Computed properties of Au5Se (P-62m)

This crystal was modelled from Ag5Se (P-62m) by replacing Ag by Au.

How was it computed?
Structure relaxed by r2SCAN in our DFT code. Relaxed separately: PBEsol (our DFT code).

Computing times, on virtual CPUs of a shared AMD EPYC server
Method | k-points | One run
r2SCAN (our DFT code) | 8×8×7 | 43 s on 1 CPU
PBEsol (our DFT code) | 8×8×7 | 35 s on 1 CPU
MS2 (GPAW) | 8×8×7 | not given
HSE06 (our DFT code) | 7×7×6 | 44 s on 6 CPUs
HISS (our DFT code) | 7×7×6 | 45 s on 6 CPUs
One run is the wall time to compute the 6-atom cell from scratch, at fixed geometry with those k-points, plus any analysis of its bands, orbitals and charges, which differs between methods.

A machine-learned potential finds that this structure, once disturbed, distorts and gains at least 18 meV per atom. The plasma energy is the unscreened one, from the bands' slopes on the Fermi surface, which was sampled on a fine grid of its own, and not on the k-mesh. It is not the plasmon's energy, which is shifted by transitions between bands. Among metals that have been measured, Drude fits to optical data mostly come within 10% of such values for simple and noble metals. They are up to about 40% lower for transition metals and their compounds, and lower still for strongly correlated ones. The mean over directions is a root mean square, and can be far from the value in any one direction: here the values in the basal plane and along c differ by a factor of up to 1.8. Spin-orbit coupling can matter with Au: in tests on metals with 5d elements, it lowered the plasma energy by 5% typically and 17% at most. The product ρλ of resistivity and mean free path follows from the Fermi surface alone, which was sampled on a fine grid of its own, and not on the k-mesh. It assumes one mean free path λ for all electrons, and gives neither ρ nor λ by itself. The smaller it is, the less resistivity a thin film's or wire's surfaces add. As a guide to real films it is rough: among metals that have been measured, fits to resistivity against thickness match it for some, and are larger for most, at times tenfold. The mean over directions is a harmonic one, and can be far from the value in any one direction: here the values in the basal plane and along c differ by a factor of up to 3.3. Spin-orbit coupling can matter with Au: in tests on W and Pt, it raised ρλ by 10 to 25%.

Where are the atoms?
The crystal is hexagonal (P-62m). Its primitive cell in POSCAR format:
Au5Se
1.0
5.1123 0 0
-2.5562 4.4274 0
0 0 4.8103
Se Au
1 5
Direct
0 0 0
0.3333 0.6667 0
0.6667 0.3333 0
0.3455 0 0.5
0.6545 0.6545 0.5
0 0.3455 0.5

What does the calculation predict?
Property | Method and value
Formation energy (eV/atom) | r2SCAN gives 0.160, PBEsol gives 0.125
Volume per atom (Å³) | r2SCAN gives 18.15, PBEsol gives 17.46
Drude plasma energy (mean over directions), in eV | r2SCAN gives 3.85, PBEsol gives 4.02
Resistivity times mean free path, ρλ (mean over directions), in 10⁻¹⁶ Ω m² | r2SCAN gives 27.8, PBEsol gives 25.3

It has no band gap in r2SCAN, and the states at the Fermi level are mainly Au s, Se p and Au d. It has none in HSE06 or HISS either. VdW-DF2 in the program VASP disagrees on the volume per atom, giving 21.22 Å³.

What is known of its stability?
At 0 K, PBEsol finds it unstable, with imaginary vibration at the zone centre (down to 60i cm⁻¹). In r2SCAN it is unstable against its elements.